Relaxed structures: LuCr4Al8

One point defect at a time was put into LuCr4Al8: Cr-on-Al antisite (14-fold site); Al vacancy (12-fold site); H interstitial. The perfect cell has 26 atoms. Its lattice was held, and the atoms relaxed.

A neutral Cr-on-Al antisite (14-fold site) in LuCr4Al8 (I4/mmm), 26-atom cell, spin-polarized, relaxed in PBEsol:
26
Lattice="4.3888 -4.3888 2.5031 4.3888 4.3888 -2.5031 -4.3888 4.3888 7.5092" pbc="T T T"
Cr 2.196 2.095 -1.16
Lu 0 0 0
Cr 2.99 0 0
Al 5.751 0 0
Al 4.41 2.456 0.003
Al 2.479 4.379 -0.015
Cr 2.178 2.137 1.174
Al 4.357 -1.422 2.47
Al 1.95 0.014 2.478
Al 4.361 1.431 2.467
Al 0.004 1.943 2.507
Al 1.488 4.389 2.503
Cr 6.563 2.19 3.714
Cr 2.198 -2.187 3.783
Cr 2.174 2.199 3.795
Lu 0.032 0 5.006
Al 2.957 0 5.006
Al 4.393 2.446 5.003
Al -0.028 2.958 5.042
Al 2.479 4.398 5.021
Al -0.032 5.811 5.039
Cr 2.198 2.187 6.229
Cr -2.211 2.251 6.335
Al 1.95 -0.014 7.535
Al 0.021 1.933 7.506
Cr -2.193 2.294 8.67

A neutral H interstitial in LuCr4Al8 (I4/mmm), 26-atom cell, spin-polarized, relaxed in PBEsol:
27
Lattice="4.3888 -4.3888 2.5031 4.3888 4.3888 -2.5031 -4.3888 4.3888 7.5092" pbc="T T T"
Cr 2.229 2.233 -1.196
Al 3.019 0.041 0.002
Lu 0.106 0.106 0
Al 5.841 0.075 0
Al 4.444 2.535 0.006
Al 2.515 4.452 0.003
Cr 2.235 2.244 1.223
Cr 2.241 -2.148 1.251
Al 4.429 -1.372 2.5
Al 1.982 0.057 2.501
Al 4.435 1.514 2.496
Al 0.056 1.981 2.505
Al 1.519 4.433 2.504
Cr 2.251 -2.146 3.75
Cr -2.141 2.246 3.756
Cr 2.242 2.238 3.78
Al 2.99 0.038 5.004
Lu 0.062 0.062 5.006
Al 4.448 2.508 5.001
Al 0.041 2.993 5.009
Al 2.528 4.44 5.003
Al 0.074 5.845 5.013
Cr 2.237 2.226 6.205
Cr -2.152 2.243 6.261
Al 1.976 0.052 7.511
Al 0.053 1.977 7.507
H 3.005 3.014 7.51
